Relaxed structures: CePbAl2O6

In CePbAl2O6, every Al atom was replaced by Sc, Ga or In. Each began in the structure of CePbAl2O6, and the atoms and the lattice relaxed within its symmetry.

CePbGa2O6 (R32), held on the lattice of CePbAl2O6, relaxed in PBE (VASP):
{"group": "R32", "cell": {"a": 5.403, "c": 13.156}, "sites": [["Ce", "3a", 0, 0, 0], ["Ga", "6c", 0, 0, 0.2488], ["O", "9d", 0, 0.5909, 0], ["O", "9e", 0, 0.4421, 0.5], ["Pb", "3b", 0, 0, 0.5]]}
